La2ZrInO (P4/mmm)

This crystal was modelled from Y2ZrInO (P4/mmm) by replacing Y by La.

Structure relaxed by r2SCAN in our DFT code. Relaxed separately: PBEsol (our DFT code).

Computing times, on virtual CPUs of a shared Intel Xeon server
Method | k-points | One run
r2SCAN (our DFT code) | 8×8×8 | 54 s on 1 CPU
PBEsol (our DFT code) | 8×8×8 | 48 s on 1 CPU
mBEEF (VASP) | 8×8×8 | not given
r2SCAN (our DFT code, second run) | 8×8×8 | 43 s on 1 CPU
HSE06 (our DFT code) | 7×7×7 | 54 s on 4 CPUs
HSEsol+SOC (our DFT code) | 7×7×7 | 2.6 min on 12 CPUs
One run is the wall time to compute the 5-atom cell from scratch, at fixed geometry with those k-points, plus any analysis of its bands, orbitals and charges, which differs between methods.

A machine-learned potential finds that this structure, once disturbed, distorts and gains at least 22 meV per atom. The plasma energy is the unscreened one, from the bands' slopes on the Fermi surface, which was sampled on a fine grid of its own, and not on the k-mesh. It is not the plasmon's energy, which is shifted by transitions between bands. Among metals that have been measured, Drude fits to optical data mostly come within 10% of such values for simple and noble metals. They are up to about 40% lower for transition metals and their compounds, and lower still for strongly correlated ones. The mean over directions is a root mean square. The product ρλ of resistivity and mean free path follows from the Fermi surface alone, which was sampled on a fine grid of its own, and not on the k-mesh. It assumes one mean free path λ for all electrons, and gives neither ρ nor λ by itself. The smaller it is, the less resistivity a thin film's or wire's surfaces add. As a guide to real films it is rough: among metals that have been measured, fits to resistivity against thickness match it for some, and are larger for most, at times tenfold. The mean over directions is a harmonic one, and can be far from the value in any one direction: here the values in the basal plane and along c differ by a factor of up to 1.7.

The crystal is tetragonal (P4/mmm). Its primitive cell in extended XYZ format, in Å:
5
Lattice="5.2186 0 0 0 5.2186 0 0 0 4.3816" pbc="T T T"
O 0 0 2.191
La 0 2.609 2.191
La 2.609 0 2.191
Zr 0 0 0
In 2.609 2.609 0

Method | Formation energy (eV/atom) | Volume per atom (Å³) | Drude plasma energy (mean over directions), in eV | Resistivity times mean free path, ρλ (mean over directions), in 10⁻¹⁶ Ω m²
r2SCAN | −1.406 | 23.87 | 3.19 | 16.3
PBEsol | −1.333 | 22.84 | 3.28 | 15.4

It has no band gap in r2SCAN, and the states at the Fermi level are mainly Zr d and La d. It has none in HSE06 or HSEsol+SOC either.

At 0 K, PBEsol finds no imaginary vibration at the zone centre, though the machine-learned potential MACE-MPA-0 finds it unstable, with imaginary vibration in a supercell of 80 atoms (down to 45i cm⁻¹).